Computed properties of TiWAlC (P-3m1)

The starting structure is that of TiNbAlC (P-3m1), with Nb replaced by W.

We optimised the atoms and lattice with plane-wave LDA in Quantum ESPRESSO, keeping the symmetry. For comparison we relaxed it with the machine-learned potential PET-OMat-S.

Computing times, on virtual CPUs of a shared server
Method | k-points | One run
LDA (Quantum ESPRESSO) | 15×15×3 | 2.7 min on 8 CPUs
MS2 (VASP) | 15×15×3 | not given
PET-OMat-S | n/a | under 1 s on 1 CPU
One run is the wall time to compute the 8-atom cell from scratch, at fixed geometry with those k-points, plus any analysis of its bands, orbitals and charges, which differs between methods.

The density of states is a broadened average over interpolated bands, and can be 20% or more from the value at the Fermi level itself. The formation energy's elemental references include diamond-cubic C.

data_TiWAlC
_symmetry_space_group_name_H-M 'P-3m1'
_symmetry_Int_Tables_number 164
_cell_length_a 2.985
_cell_length_b 2.985
_cell_length_c 13.43
_cell_angle_alpha 90
_cell_angle_beta 90
_cell_angle_gamma 120
loop_
_atom_site_label
_atom_site_fract_x
_atom_site_fract_y
_atom_site_fract_z
C1 0 0 0.5
C2 0 0 0
Al1 0.3333 0.6667 0.2509
Ti1 0.6667 0.3333 0.0852
W1 0.6667 0.3333 0.4095

At 0 K, PET-OMat-S finds no imaginary vibration in a supercell of 32 atoms.

Property | Method and value
Formation energy (eV/atom) | LDA gives −0.438, PET-OMat-S gives −0.405
Bulk modulus (GPa) | PET-OMat-S gives 159
Density of states within 0.4 eV of E_F (states/eV per atom) | LDA gives 0.37